Relaxed structures: Ru2RhNi2Ga5

A uniaxial stress strained Ru2RhNi2Ga5 along [0001]. Positive strain is tensile. Indices refer to the conventional cell of the ordered crystal (R-3m). The atoms and the rest of the lattice relaxed, so that the only stress is the imposed one.

Ru2RhNi2Ga5 (R-3m), relaxed in LDA (GPAW):
{"group": "R-3m", "cell": {"a": 4.132, "c": 25.474}, "sites": [["Ga", "3a", 0, 0, 0], ["Ga", "6c", 0, 0, 0.2007], ["Ga", "6c", 0, 0, 0.3969], ["Ni", "6c", 0, 0, 0.2985], ["Rh", "3b", 0, 0, 0.5], ["Ru", "6c", 0, 0, 0.0966]]}

Ru2RhNi2Ga5 (R-3m), relaxed in OFR2 (VASP):
{"group": "R-3m", "cell": {"a": 4.16, "c": 25.618}, "sites": [["Ga", "3a", 0, 0, 0], ["Ga", "6c", 0, 0, 0.2005], ["Ga", "6c", 0, 0, 0.397], ["Ni", "6c", 0, 0, 0.2985], ["Rh", "3b", 0, 0, 0.5], ["Ru", "6c", 0, 0, 0.0966]]}

Ru2RhNi2Ga5 (R-3m), -1% uniaxial strain along [0001], relaxed in r2SCAN (VASP):
{"group": "R-3m", "cell": {"a": 4.19, "c": 25.463}, "sites": [["Ga", "3a", 0, 0, 0], ["Ga", "6c", 0, 0, 0.2006], ["Ga", "6c", 0, 0, 0.3973], ["Ni", "6c", 0, 0, 0.2988], ["Rh", "3b", 0, 0, 0.5], ["Ru", "6c", 0, 0, 0.0969]]}

Ru2RhNi2Ga5 (R-3m), -1% uniaxial strain along [0001], relaxed in PBEsol (VASP):
{"group": "R-3m", "cell": {"a": 4.178, "c": 25.393}, "sites": [["Ga", "3a", 0, 0, 0], ["Ga", "6c", 0, 0, 0.2006], ["Ga", "6c", 0, 0, 0.3972], ["Ni", "6c", 0, 0, 0.2985], ["Rh", "3b", 0, 0, 0.5], ["Ru", "6c", 0, 0, 0.097]]}

Ru2RhNi2Ga5 (R-3m), -1% uniaxial strain along [0001], relaxed in LDA (GPAW):
{"group": "R-3m", "cell": {"a": 4.145, "c": 25.22}, "sites": [["Ga", "3a", 0, 0, 0], ["Ga", "6c", 0, 0, 0.2008], ["Ga", "6c", 0, 0, 0.397], ["Ni", "6c", 0, 0, 0.2986], ["Rh", "3b", 0, 0, 0.5], ["Ru", "6c", 0, 0, 0.097]]}

Ru2RhNi2Ga5 (R-3m), -0.5% uniaxial strain along [0001], relaxed in r2SCAN (VASP):
{"group": "R-3m", "cell": {"a": 4.183, "c": 25.592}, "sites": [["Ga", "3a", 0, 0, 0], ["Ga", "6c", 0, 0, 0.2006], ["Ga", "6c", 0, 0, 0.3973], ["Ni", "6c", 0, 0, 0.2988], ["Rh", "3b", 0, 0, 0.5], ["Ru", "6c", 0, 0, 0.0967]]}

Ru2RhNi2Ga5 (R-3m), -0.5% uniaxial strain along [0001], relaxed in PBEsol (VASP):
{"group": "R-3m", "cell": {"a": 4.172, "c": 25.522}, "sites": [["Ga", "3a", 0, 0, 0], ["Ga", "6c", 0, 0, 0.2006], ["Ga", "6c", 0, 0, 0.3972], ["Ni", "6c", 0, 0, 0.2984], ["Rh", "3b", 0, 0, 0.5], ["Ru", "6c", 0, 0, 0.0969]]}

Ru2RhNi2Ga5 (R-3m), -0.5% uniaxial strain along [0001], relaxed in LDA (GPAW):
{"group": "R-3m", "cell": {"a": 4.139, "c": 25.347}, "sites": [["Ga", "3a", 0, 0, 0], ["Ga", "6c", 0, 0, 0.2007], ["Ga", "6c", 0, 0, 0.3969], ["Ni", "6c", 0, 0, 0.2986], ["Rh", "3b", 0, 0, 0.5], ["Ru", "6c", 0, 0, 0.0968]]}

Ru2RhNi2Ga5 (R-3m), +0.5% uniaxial strain along [0001], relaxed in r2SCAN (VASP):
{"group": "R-3m", "cell": {"a": 4.171, "c": 25.849}, "sites": [["Ga", "3a", 0, 0, 0], ["Ga", "6c", 0, 0, 0.2005], ["Ga", "6c", 0, 0, 0.3972], ["Ni", "6c", 0, 0, 0.2988], ["Rh", "3b", 0, 0, 0.5], ["Ru", "6c", 0, 0, 0.0964]]}

Ru2RhNi2Ga5 (R-3m), +0.5% uniaxial strain along [0001], relaxed in PBEsol (VASP):
{"group": "R-3m", "cell": {"a": 4.16, "c": 25.778}, "sites": [["Ga", "3a", 0, 0, 0], ["Ga", "6c", 0, 0, 0.2005], ["Ga", "6c", 0, 0, 0.3971], ["Ni", "6c", 0, 0, 0.2984], ["Rh", "3b", 0, 0, 0.5], ["Ru", "6c", 0, 0, 0.0965]]}

Ru2RhNi2Ga5 (R-3m), +0.5% uniaxial strain along [0001], relaxed in LDA (GPAW):
{"group": "R-3m", "cell": {"a": 4.126, "c": 25.602}, "sites": [["Ga", "3a", 0, 0, 0], ["Ga", "6c", 0, 0, 0.2006], ["Ga", "6c", 0, 0, 0.3968], ["Ni", "6c", 0, 0, 0.2985], ["Rh", "3b", 0, 0, 0.5], ["Ru", "6c", 0, 0, 0.0965]]}

Ru2RhNi2Ga5 (R-3m), +1% uniaxial strain along [0001], relaxed in r2SCAN (VASP):
{"group": "R-3m", "cell": {"a": 4.165, "c": 25.978}, "sites": [["Ga", "3a", 0, 0, 0], ["Ga", "6c", 0, 0, 0.2005], ["Ga", "6c", 0, 0, 0.3971], ["Ni", "6c", 0, 0, 0.2988], ["Rh", "3b", 0, 0, 0.5], ["Ru", "6c", 0, 0, 0.0962]]}

Ru2RhNi2Ga5 (R-3m), +1% uniaxial strain along [0001], relaxed in PBEsol (VASP):
{"group": "R-3m", "cell": {"a": 4.154, "c": 25.906}, "sites": [["Ga", "3a", 0, 0, 0], ["Ga", "6c", 0, 0, 0.2004], ["Ga", "6c", 0, 0, 0.397], ["Ni", "6c", 0, 0, 0.2984], ["Rh", "3b", 0, 0, 0.5], ["Ru", "6c", 0, 0, 0.0964]]}

Ru2RhNi2Ga5 (R-3m), +1% uniaxial strain along [0001], relaxed in LDA (GPAW):
{"group": "R-3m", "cell": {"a": 4.12, "c": 25.729}, "sites": [["Ga", "3a", 0, 0, 0], ["Ga", "6c", 0, 0, 0.2006], ["Ga", "6c", 0, 0, 0.3968], ["Ni", "6c", 0, 0, 0.2985], ["Rh", "3b", 0, 0, 0.5], ["Ru", "6c", 0, 0, 0.0963]]}

Ru2RhNi2Ga5 (R-3m), +1% uniaxial strain along [0001], relaxed in OFR2 (VASP):
{"group": "R-3m", "cell": {"a": 4.149, "c": 25.872}, "sites": [["Ga", "3a", 0, 0, 0], ["Ga", "6c", 0, 0, 0.2004], ["Ga", "6c", 0, 0, 0.397], ["Ni", "6c", 0, 0, 0.2985], ["Rh", "3b", 0, 0, 0.5], ["Ru", "6c", 0, 0, 0.0963]]}

Ru2RhNi2Ga5 (R-3m), +1% uniaxial strain along [0001], other dimensions held, relaxed in r2SCAN (VASP):
{"group": "R-3m", "cell": {"a": 4.177, "c": 25.978}, "sites": [["Ga", "3a", 0, 0, 0], ["Ga", "6c", 0, 0, 0.2005], ["Ga", "6c", 0, 0, 0.3972], ["Ni", "6c", 0, 0, 0.2987], ["Rh", "3b", 0, 0, 0.5], ["Ru", "6c", 0, 0, 0.0962]]}

Ru2RhNi2Ga5 (R-3m), +1% uniaxial strain along [0001], other dimensions held, relaxed in PBEsol (VASP):
{"group": "R-3m", "cell": {"a": 4.166, "c": 25.906}, "sites": [["Ga", "3a", 0, 0, 0], ["Ga", "6c", 0, 0, 0.2004], ["Ga", "6c", 0, 0, 0.3971], ["Ni", "6c", 0, 0, 0.2983], ["Rh", "3b", 0, 0, 0.5], ["Ru", "6c", 0, 0, 0.0964]]}

Ru2RhNi2Ga5 (R-3m), +1% uniaxial strain along [0001], other dimensions held, relaxed in LDA (GPAW):
{"group": "R-3m", "cell": {"a": 4.132, "c": 25.729}, "sites": [["Ga", "3a", 0, 0, 0], ["Ga", "6c", 0, 0, 0.2006], ["Ga", "6c", 0, 0, 0.3969], ["Ni", "6c", 0, 0, 0.2984], ["Rh", "3b", 0, 0, 0.5], ["Ru", "6c", 0, 0, 0.0963]]}
